Relaxed structures: Pb4SnS3Se2

In Pb4SnS3Se2, one Pb atom in 12 (site 4 of 4) was replaced by Ge, Ag or Bi. All runs used one cell of 30 atoms, in which the atoms and the lattice relaxed.

Pb4SnS3Se2 (Imm2), relaxed in r2SCAN (our DFT code):
{"group": "Imm2", "cell": {"a": 4.254, "b": 6.042, "c": 21.32}, "sites": [["Pb", "2a", 0, 0, 0.0008], ["Pb", "2a", 0, 0, 0.1999], ["Pb", "2a", 0, 0, 0.5987], ["Pb", "2a", 0, 0, 0.8056], ["S", "2b", 0, 0.5, 0.4014], ["S", "2b", 0, 0.5, 0.6008], ["S", "2b", 0, 0.5, 0.802], ["Se", "2b", 0, 0.5, 0.2011], ["Se", "2b", 0, 0.5, 0.9948], ["Sn", "2a", 0, 0, 0.3948]]}

Pb4SnS3Se2 (started in Imm2), relaxed in HISS (our DFT code):
{"group": "C2", "cell": {"a": 7.359, "b": 21.233, "c": 4.24, "beta": 125.17}, "sites": [["Pb", "2a", 0, 0.0007, 0], ["Pb", "2a", 0, 0.1998, 0], ["Pb", "2a", 0, 0.5989, 0], ["Pb", "2a", 0, 0.8056, 0], ["S", "2b", 0, 0.1007, 0.5], ["S", "2b", 0, 0.3019, 0.5], ["S", "2b", 0, 0.9012, 0.5], ["Se", "2b", 0, 0.4952, 0.5], ["Se", "2b", 0, 0.7011, 0.5], ["Sn", "2a", 0, 0.3949, 0]]}

Pb4SnS3Se2 (started in Imm2), relaxed in LDA (CP2K):
{"group": "C2", "cell": {"a": 7.188, "b": 20.753, "c": 4.139, "beta": 125.11}, "sites": [["Pb", "2a", 0, 0.1948, 0], ["Pb", "2a", 0, 0.4011, 0], ["Pb", "2a", 0, 0.8001, 0], ["Pb", "2a", 0, 0.9987, 0], ["S", "2b", 0, 0.0984, 0.5], ["S", "2b", 0, 0.699, 0.5], ["S", "2b", 0, 0.8992, 0.5], ["Se", "2b", 0, 0.2988, 0.5], ["Se", "2b", 0, 0.5049, 0.5], ["Sn", "2a", 0, 0.6051, 0]]}

Ge substituting for Pb (site 4 of 4) in Pb4SnS3Se2 (Imm2), 1 in 12, relaxed in r2SCAN (our DFT code) (doubtful: the cells may differ in a second way, such as a distortion that only some of them made, so their differences needn't come from the stated change):
30
Lattice="4.2196 6.0128 0 8.4419 -6.0146 0 -2.1098 -3.0064 -10.7255" pbc="T T T"
Se 6.507 -6.018 -10.593
Se 1.934 0.004 -10.593
Ge 0 0 -8.801
Pb 4.25 -6.025 -8.617
Pb 4.192 0.01 -8.617
S 8.442 -3.119 -8.534
S 4.221 -3.007 -8.512
S 0 -2.896 -8.534
Pb 2.064 -2.968 -6.571
Pb 6.378 -3.047 -6.571
Pb 2.11 3.006 -6.575
Se 6.343 -6.021 -6.376
Se 2.099 0.006 -6.376
Se 6.331 -0.001 -6.37
Pb 0 0 -4.261
Pb 4.202 0.03 -4.253
Pb 8.46 -0.031 -4.253
S 8.425 -3.009 -4.16
S 4.236 3.007 -4.16
S 4.221 -3.007 -4.059
Sn 6.306 -2.993 -2.295
Sn 2.11 3.006 -2.313
Sn 6.355 2.991 -2.295
S 2.11 -0.004 -2.083
S 6.331 -0.001 -2.072
S 10.551 0.003 -2.083
Pb 0 0 -0.078
Pb 4.215 -0.003 -0.073
Pb 8.447 0.001 -0.073
Se 4.221 -3.007 -0.005

Ge substituting for Pb (site 4 of 4) in Pb4SnS3Se2 (Imm2), 1 in 12, relaxed in PBEsol (our DFT code):
30
Lattice="4.174 5.9375 0 8.348 -5.9375 0 -2.087 -2.9688 -10.4732" pbc="T T T"
Se 6.371 -5.94 -10.466
Se 1.977 0.002 -10.466
Pb 2.076 -2.952 -10.447
Pb 6.272 -2.986 -10.447
Pb 2.087 2.969 -10.428
Pb 4.192 -5.959 -8.412
S 8.336 -3.113 -8.358
S 4.174 -2.969 -8.359
S 0.012 -2.825 -8.358
Ge 0 0 -8.409
Pb 4.156 0.021 -8.412
Se 6.365 -5.942 -6.38
Se 1.983 0.004 -6.38
Pb 2.069 -2.95 -6.291
Pb 6.279 -2.987 -6.291
Se 6.261 0 -6.268
Pb 2.087 2.969 -6.303
S 4.174 -2.969 -4.085
S 8.346 -2.964 -4.142
Pb 0 0 -4.09
Pb 4.144 0.002 -4.108
Pb 8.378 -0.002 -4.108
S 4.176 2.964 -4.142
Sn 6.277 -2.96 -2.183
Sn 2.087 2.969 -2.174
Sn 6.245 2.96 -2.183
S 2.082 -0.007 -2.064
S 6.261 0 -2.115
S 10.44 0.007 -2.064
Se 4.174 -2.969 -0.109

Ge substituting for Pb (site 4 of 4) in Pb4SnS3Se2 (Imm2), 1 in 12, relaxed in HSE06 (our DFT code) (doubtful: the cells may differ in a second way, such as a distortion that only some of them made, so their differences needn't come from the stated change):
30
Lattice="4.2161 6.0044 0 8.4332 -6.0051 0 -2.1081 -3.0022 -10.7411" pbc="T T T"
Se 6.325 0 -10.725
Se 6.503 -6.01 -10.594
Se 1.93 0.004 -10.594
Ge 0 0 -8.813
Pb 4.246 -6.007 -8.631
Pb 4.187 0.002 -8.631
S 8.434 -3.111 -8.542
S 4.217 -3.003 -8.518
S -0.001 -2.894 -8.542
Pb 2.057 -2.964 -6.601
Pb 6.376 -3.041 -6.601
Pb 2.108 3.002 -6.6
Se 6.333 -6.011 -6.374
Se 2.1 0.006 -6.374
Se 6.325 0 -6.374
Pb 0 0 -4.274
Pb 4.198 0.032 -4.268
Pb 8.451 -0.033 -4.268
S 8.412 -3.003 -4.154
S 4.237 3.002 -4.154
S 4.217 -3.003 -4.048
Sn 6.295 -2.987 -2.308
Sn 2.108 3.002 -2.316
Sn 6.354 2.986 -2.308
S 2.108 -0.002 -2.081
S 6.325 0 -2.071
S 10.541 0.002 -2.081
Pb 0 0 -0.091
Pb 4.205 -0.004 -0.092
Pb 8.445 0.004 -0.092

Ge substituting for Pb (site 4 of 4) in Pb4SnS3Se2 (Imm2), 1 in 12, relaxed in HISS (our DFT code) (doubtful: the cells may differ in a second way, such as a distortion that only some of them made, so their differences needn't come from the stated change):
30
Lattice="4.1923 5.9911 0 8.3858 -5.992 0 -2.0961 -2.9956 -10.766" pbc="T T T"
Se 6.289 0 -10.725
Se 6.472 -5.997 -10.593
Se 1.914 0.005 -10.593
Ge 0 0 -8.854
Pb 4.221 -5.999 -8.656
Pb 4.164 0.007 -8.656
S 8.384 -3.089 -8.552
S 0.002 -2.903 -8.552
S 4.193 -2.996 -8.526
Pb 2.048 -2.957 -6.638
Pb 6.337 -3.035 -6.638
Pb 2.096 2.996 -6.645
Se 6.285 -5.999 -6.362
Se 2.101 0.007 -6.362
Se 6.289 0 -6.375
Pb 0 0 -4.305
Pb 4.177 0.032 -4.291
Pb 8.401 -0.033 -4.291
S 8.365 -2.996 -4.145
S 4.213 2.995 -4.145
S 4.193 -2.996 -4.031
Sn 6.265 -2.984 -2.321
Sn 2.096 2.996 -2.344
Sn 6.313 2.983 -2.321
S 2.097 -0.005 -2.079
S 6.289 0 -2.065
S 10.481 0.004 -2.079
Pb 0 0 -0.116
Pb 4.186 -0.008 -0.114
Pb 8.392 0.007 -0.114

Ge substituting for Pb (site 4 of 4) in Pb4SnS3Se2 (Imm2), 1 in 12, relaxed in LDA (CP2K):
30
Lattice="4.1149 5.8531 0 8.2332 -5.8555 0 -2.0574 -2.9266 -10.327" pbc="T T T"
Se 6.278 -5.857 -10.299
Pb 2.048 -2.915 -10.31
Pb 6.185 -2.941 -10.31
Se 1.955 0.001 -10.299
Pb 2.057 2.927 -10.297
Pb 4.133 -5.875 -8.288
Ge 0 0 -8.308
Pb 4.1 0.019 -8.288
S 8.221 -3.06 -8.241
S 4.117 -2.928 -8.238
S 0.012 -2.795 -8.241
Se 6.262 -5.859 -6.266
Se 1.971 0.003 -6.266
Pb 2.042 -2.909 -6.22
Pb 6.191 -2.946 -6.22
Se 6.174 -0.001 -6.168
Pb 2.057 2.927 -6.228
S 8.234 -2.925 -4.09
Pb 4.087 0.001 -4.065
Pb 8.261 -0.004 -4.065
S 4.114 2.923 -4.09
S 4.117 -2.928 -4.037
Pb 0 0 -4.049
Sn 6.188 -2.918 -2.155
Sn 2.057 2.927 -2.154
Sn 6.16 2.916 -2.155
S 6.174 -0.001 -2.073
S 2.053 -0.006 -2.029
S 10.295 0.003 -2.029
Se 4.117 -2.928 -0.084

Ag substituting for Pb (site 4 of 4) in Pb4SnS3Se2 (Imm2), 1 in 12, relaxed in r2SCAN (our DFT code):
30
Lattice="4.2178 6.0088 0 8.4022 -5.9855 0 -2.1089 -3.0044 -10.577" pbc="T T T"
Pb 2.068 -2.973 -10.519
Pb 6.334 -3.012 -10.519
Pb 2.109 3.004 -10.505
Pb 4.236 -6.02 -8.482
Ag 0 0 -8.518
Pb 4.166 0.035 -8.482
S -0.003 -3.02 -8.427
S 4.201 -2.993 -8.404
S 8.405 -2.966 -8.427
Se 6.397 -5.994 -6.435
Pb 2.071 -2.967 -6.373
Pb 6.331 -3.018 -6.373
Se 2.005 0.008 -6.435
Se 6.31 0.012 -6.353
Pb 2.109 3.004 -6.383
S 8.42 -2.982 -4.151
Pb 0 0 -4.156
Pb 4.164 0.002 -4.169
Pb 8.456 0.021 -4.169
S 4.2 3.005 -4.151
S 4.201 -2.993 -4.132
Sn 6.318 -2.952 -2.195
Sn 2.109 3.004 -2.161
Sn 6.302 2.976 -2.195
S 2.103 0.027 -2.079
S 6.31 0.012 -2.111
S 10.517 -0.004 -2.079
Se 4.201 -2.993 -0.145
Se 8.513 -2.988 -0.064
Se 4.107 3.012 -0.064

Ag substituting for Pb (site 4 of 4) in Pb4SnS3Se2 (Imm2), 1 in 12, relaxed in PBEsol (our DFT code):
30
Lattice="4.1729 5.9381 0 8.299 -5.9055 0 -2.0864 -2.9691 -10.4424" pbc="T T T"
Pb 6.246 -2.967 -10.384
Pb 2.053 -2.939 -10.384
Pb 2.086 2.969 -10.36
Pb 4.174 -5.948 -8.38
Ag 0 0 -8.418
Pb 4.125 0.043 -8.38
S -0.004 -2.951 -8.322
S 4.15 -2.953 -8.304
S 8.303 -2.954 -8.322
Se 6.348 -5.917 -6.38
Se 1.951 0.012 -6.38
Pb 6.248 -2.976 -6.275
Pb 2.051 -2.93 -6.275
Se 6.236 0.016 -6.262
Pb 2.086 2.969 -6.3
S 4.15 -2.953 -4.088
S 8.316 -2.939 -4.111
Pb 0 0 -4.097
Pb 4.11 0 -4.12
Pb 8.362 0.033 -4.12
S 4.156 2.971 -4.111
Sn 6.26 -2.924 -2.159
Sn 2.086 2.969 -2.154
Sn 6.212 2.957 -2.159
S 6.236 0.016 -2.086
S 2.076 0.006 -2.046
S 10.396 0.026 -2.046
Se 4.15 -2.953 -0.142
Se 8.428 -2.947 -0.037
Se 4.044 2.979 -0.037

Ag substituting for Pb (site 4 of 4) in Pb4SnS3Se2 (Imm2), 1 in 12, relaxed in HSE06 (our DFT code):
30
Lattice="4.1949 5.9983 0 8.404 -6.0084 0 -2.0974 -2.9991 -10.5727" pbc="T T T"
Pb 2.07 -2.981 -10.514
Pb 6.334 -3.027 -10.514
Pb 2.097 2.999 -10.507
Pb 4.246 -6.032 -8.48
Ag 0 0 -8.514
Pb 4.158 0.024 -8.48
S 0.006 -3.049 -8.423
S 4.202 -3.004 -8.401
S 8.398 -2.959 -8.423
Se 6.392 -6.011 -6.42
Pb 2.076 -2.976 -6.374
Pb 6.328 -3.033 -6.374
Se 2.012 0.002 -6.42
Se 6.299 -0.005 -6.35
Pb 2.097 2.999 -6.388
Pb 4.157 -0.009 -4.161
Pb 8.442 -0.001 -4.161
S 4.202 -3.004 -4.138
S 8.414 -3.002 -4.15
Pb 0 0 -4.148
S 4.185 2.992 -4.15
Sn 6.314 -2.958 -2.198
Sn 6.285 2.948 -2.198
Sn 2.097 2.999 -2.164
S 2.099 0.023 -2.082
S 6.299 -0.005 -2.113
S 10.5 -0.033 -2.082
Se 4.202 -3.004 -0.131
Se 8.503 -3.012 -0.066
Se 4.096 3.002 -0.066

Ag substituting for Pb (site 4 of 4) in Pb4SnS3Se2 (Imm2), 1 in 12, relaxed in LDA (CP2K):
30
Lattice="4.1158 5.8479 0 8.1912 -5.8198 0 -2.0579 -2.924 -10.2997" pbc="T T T"
Pb 2.036 -2.897 -10.246
Pb 6.156 -2.923 -10.246
Pb 2.058 2.924 -10.224
Pb 4.115 -5.878 -8.256
Ag 0 0 -8.291
Pb 4.076 0.058 -8.256
S -0.005 -2.871 -8.216
S 4.096 -2.91 -8.198
S 8.196 -2.949 -8.216
Se 6.249 -5.829 -6.272
Se 1.942 0.01 -6.272
Pb 2.035 -2.889 -6.191
Pb 6.156 -2.931 -6.191
Se 6.153 0.014 -6.173
Pb 2.058 2.924 -6.213
S 4.096 -2.91 -4.069
S 8.211 -2.898 -4.075
Pb 4.055 -0.005 -4.07
Pb 8.252 0.033 -4.07
S 4.096 2.926 -4.075
Pb 0 0 -4.039
Sn 6.182 -2.884 -2.122
Sn 2.058 2.924 -2.134
Sn 6.125 2.912 -2.122
S 2.048 0.003 -2.019
S 6.153 0.014 -2.044
S 10.259 0.025 -2.019
Se 4.096 -2.91 -0.117
Se 8.297 -2.904 -0.03
Se 4.01 2.932 -0.03

Bi substituting for Pb (site 4 of 4) in Pb4SnS3Se2 (Imm2), 1 in 12, relaxed in r2SCAN (our DFT code):
30
Lattice="4.2551 6.027 0 8.5719 -6.0705 0 -2.1275 -3.0135 -10.6069" pbc="T T T"
Pb 4.293 -6.019 -8.525
Pb 4.279 -0.052 -8.525
Bi 0 0 -8.539
S 8.534 -3.163 -8.449
S 4.286 -3.035 -8.446
S 0.037 -2.908 -8.449
Se 6.472 -6.061 -6.385
Pb 2.131 -3.028 -6.401
Pb 6.441 -3.042 -6.401
Se 2.1 -0.009 -6.385
Pb 2.128 3.013 -6.374
Se 6.413 -0.022 -6.319
S 8.577 -3.049 -4.182
S 4.25 3.005 -4.182
S 4.286 -3.035 -4.085
Pb 8.536 -0.062 -4.128
Pb 0 0 -4.131
Pb 4.291 0.019 -4.128
Sn 6.381 -3.059 -2.265
Sn 2.128 3.013 -2.276
Sn 6.446 3.015 -2.265
S 2.134 -0.014 -2.081
S 6.413 -0.022 -2.127
S 10.693 -0.03 -2.081
Se 4.286 -3.035 -0.101
Se 8.628 -3.048 0.001
Pb 0 0 -0.022
Pb 4.27 -0.018 -0.016
Pb 8.557 -0.026 -0.016
Se 4.199 3.005 0.001

Bi substituting for Pb (site 4 of 4) in Pb4SnS3Se2 (Imm2), 1 in 12, relaxed in PBEsol (our DFT code):
30
Lattice="4.2047 5.9518 0 8.475 -5.998 0 -2.1023 -2.9759 -10.4582" pbc="T T T"
Pb 2.125 -2.999 -10.45
Pb 6.35 -2.999 -10.45
Pb 2.102 2.976 -10.448
Pb 4.237 -5.96 -8.405
Bi 0 0 -8.411
Pb 4.238 -0.038 -8.405
S 8.453 -3.116 -8.339
S 4.238 -2.999 -8.336
S 0.022 -2.882 -8.339
Se 6.4 -5.988 -6.303
Pb 2.123 -2.996 -6.273
Pb 6.352 -3.002 -6.273
Se 2.075 -0.01 -6.303
Pb 2.102 2.976 -6.269
Se 6.34 -0.023 -6.241
S 4.237 -2.999 -4.091
S 8.465 -3.013 -4.137
Pb 0 0 -4.059
Pb 4.231 0.001 -4.061
Pb 8.448 -0.047 -4.061
S 4.214 2.967 -4.137
Sn 6.339 -3.021 -2.221
Sn 2.102 2.976 -2.226
Sn 6.34 2.975 -2.221
S 2.112 -0.015 -2.053
S 6.34 -0.023 -2.087
S 10.567 -0.031 -2.053
Se 4.237 -2.999 -0.12
Se 8.51 -3.011 -0.051
Se 4.17 2.965 -0.051

Bi substituting for Pb (site 4 of 4) in Pb4SnS3Se2 (Imm2), 1 in 12, relaxed in HSE06 (our DFT code):
30
Lattice="4.2688 6.0455 0 8.4982 -6.0176 0 -2.1344 -3.0227 -10.6386" pbc="T T T"
Se 6.442 -6.022 -10.618
Se 2.056 0.005 -10.618
Bi 0 0 -8.565
Pb 4.243 -5.988 -8.543
S 8.474 -3.119 -8.477
S 4.249 -3.009 -8.472
S 0.024 -2.899 -8.477
Pb 4.256 -0.03 -8.543
Se 6.413 -6.021 -6.404
Pb 2.096 -3.012 -6.435
Pb 6.402 -3.006 -6.435
Se 2.085 0.003 -6.404
Pb 2.134 3.023 -6.396
Se 6.384 0.014 -6.339
S 8.527 -2.999 -4.191
S 4.24 3.027 -4.191
S 4.249 -3.009 -4.081
Pb 0 0 -4.148
Pb 4.272 0.044 -4.142
Pb 8.495 -0.016 -4.142
Sn 6.327 -3.02 -2.268
Sn 2.134 3.023 -2.291
Sn 6.44 3.048 -2.268
S 2.123 -0.002 -2.093
S 6.384 0.014 -2.137
S 10.644 0.03 -2.093
Se 4.249 -3.009 -0.088
Pb 0 0 -0.033
Pb 4.247 0.009 -0.024
Pb 8.52 0.019 -0.024

Bi substituting for Pb (site 4 of 4) in Pb4SnS3Se2 (Imm2), 1 in 12, relaxed in LDA (CP2K):
30
Lattice="4.1519 5.8705 0 8.3666 -5.9147 0 -2.076 -2.9353 -10.3099" pbc="T T T"
Pb 2.099 -2.961 -10.3
Pb 6.267 -2.953 -10.3
Pb 2.076 2.935 -10.304
Pb 4.183 -5.878 -8.276
Bi 0 0 -8.286
Pb 4.184 -0.037 -8.276
S 4.183 -2.957 -8.223
S 8.346 -3.039 -8.224
S 0.02 -2.876 -8.224
Se 6.301 -5.905 -6.188
Pb 2.095 -2.957 -6.196
Pb 6.271 -2.958 -6.196
Se 2.066 -0.009 -6.188
Pb 2.076 2.935 -6.187
Se 6.259 -0.022 -6.149
S 4.183 -2.957 -4.053
S 8.354 -2.97 -4.092
S 4.164 2.926 -4.092
Pb 0 0 -4.012
Pb 4.182 0.003 -4.01
Pb 8.336 -0.047 -4.01
Sn 6.256 -2.98 -2.189
Sn 2.076 2.935 -2.188
Sn 6.263 2.936 -2.189
S 2.087 -0.013 -2.024
S 6.259 -0.022 -2.049
S 10.432 -0.031 -2.024
Se 4.183 -2.957 -0.095
Se 8.383 -2.969 -0.051
Se 4.135 2.925 -0.051
